Relaxed structures: CdZnSSe

In CdZnSSe, one Se atom in 7 was replaced by Cl, Te or I. All runs used one cell of 28 atoms, in which the atoms and the lattice relaxed.

Cl substituting for Se in CdZnSSe (R3m), 1 in 7, relaxed in LDA (VASP):
{"group": "R3", "cell": {"a": 10.671, "c": 19.752}, "sites": [["Cd", "3a", 0, 0, 0.1489], ["Cd", "9b", 0.0484, 0.2397, 0.8118], ["Cd", "9b", 0.141, 0.71, 0.1453], ["Cl", "3a", 0, 0, 0.0111], ["S", "3a", 0, 0, 0.5246], ["S", "9b", 0.0503, 0.2401, 0.1893], ["S", "9b", 0.1454, 0.7139, 0.5243], ["Se", "9b", 0.046, 0.2381, 0.6798], ["Se", "9b", 0.1447, 0.7152, 0.013], ["Zn", "3a", 0, 0, 0.6408], ["Zn", "9b", 0.0484, 0.238, 0.3058], ["Zn", "9b", 0.1319, 0.717, 0.6389]]}

Te substituting for Se in CdZnSSe (R3m), 1 in 7, relaxed in LDA (VASP):
{"group": "R3", "cell": {"a": 10.665, "c": 19.774}, "sites": [["Cd", "3a", 0, 0, 0.8482], ["Cd", "9b", 0.0498, 0.8118, 0.523], ["Cd", "9b", 0.1444, 0.4291, 0.8547], ["S", "3a", 0, 0, 0.4766], ["S", "9b", 0.049, 0.8076, 0.1443], ["S", "9b", 0.14, 0.4259, 0.475], ["Se", "9b", 0.0441, 0.8096, 0.6545], ["Se", "9b", 0.1441, 0.4319, 0.9867], ["Te", "3a", 0, 0, 0.9864], ["Zn", "3a", 0, 0, 0.3606], ["Zn", "9b", 0.0507, 0.8, 0.0285], ["Zn", "9b", 0.1396, 0.428, 0.3594]]}

I substituting for Se in CdZnSSe (R3m), 1 in 7, relaxed in LDA (VASP):
{"group": "R3", "cell": {"a": 10.749, "c": 19.876}, "sites": [["Cd", "3a", 0, 0, 0.8395], ["Cd", "9b", 0.0457, 0.8104, 0.5226], ["Cd", "9b", 0.1438, 0.428, 0.8543], ["I", "3a", 0, 0, 0.9862], ["S", "3a", 0, 0, 0.476], ["S", "9b", 0.0486, 0.8095, 0.1441], ["S", "9b", 0.14, 0.4235, 0.4762], ["Se", "9b", 0.0445, 0.8115, 0.6544], ["Se", "9b", 0.1431, 0.4325, 0.9864], ["Zn", "3a", 0, 0, 0.3603], ["Zn", "9b", 0.0544, 0.7851, 0.0309], ["Zn", "9b", 0.1398, 0.4277, 0.3605]]}
